Orthorhombic Ag2GeS3 from first principles

The starting structure is a calculated one from the Alexandria database (agm005753616).

Structure relaxed by HSE06 in the program VASP. Also run on that structure: mBEEF (VASP). Relaxed separately: r2SCAN (VASP) and the machine-learned potential PET-OMAD-S.

Computing times, on virtual CPUs of a shared AMD EPYC server
Method | k-points | One run
HSE06 (VASP) | 3×3×3 | 12 min on 4 CPUs
r2SCAN (VASP) | 10×10×10 | 3.8 min on 6 CPUs
mBEEF (VASP) | 10×10×10 | 6.3 min on 4 CPUs
PET-OMAD-S | n/a | under 1 s on 1 CPU
One run is the wall time to compute the 6-atom cell from scratch, at fixed geometry with those k-points, plus any analysis of its bands, orbitals and charges, which differs between methods. Semilocal runs correct the energies, forces and stresses of HSE06 (VASP) for a coarse k-mesh, and a single run's time leaves them out.

The formation energy's elemental references include the S8 molecule. mBEEF is a meta-GGA that was fitted to molecules, solids and adsorption together. mBEEF typically makes a semiconductor's gap 0.5 eV too narrow. The HSE06 k-mesh is coarse, which can put its gap about 0.1 eV off.

The crystal is orthorhombic (Imm2). Its primitive cell in JSON:
{"lattice_angstrom": [[-3.7528, 0.0, 0.0], [0.0, 0.0, -6.0754], [1.8764, -5.9083, -3.0377]], "species": ["S", "S", "S", "Ge", "Ag", "Ag"], "fractional": [[0.5, 0.7963, 0.0], [0.1562, 0.0604, 0.3124], [0.8438, 0.3729, 0.6876], [0.0, 0.0314, 0.0], [0.3415, 0.6611, 0.683], [0.6585, 0.3441, 0.317]]}

At 0 K, PET-OMAD-S finds no imaginary vibration in a supercell of 48 atoms.

Method | Band gap (eV) | Formation energy (eV/atom) | Volume per atom (Å³) | Bulk modulus (GPa)
HSE06 | 0.92 | −0.280 | 22.45 | n/a
r2SCAN | 0.15 | −0.282 | 22.19 | n/a
PET-OMAD-S | n/a | −0.223 | 21.57 | 61
mBEEF | 0.26 | n/a | n/a | n/a

A sample of this composition has been made, with a cell that fits Cmc21 (Skaggs et al., 2022).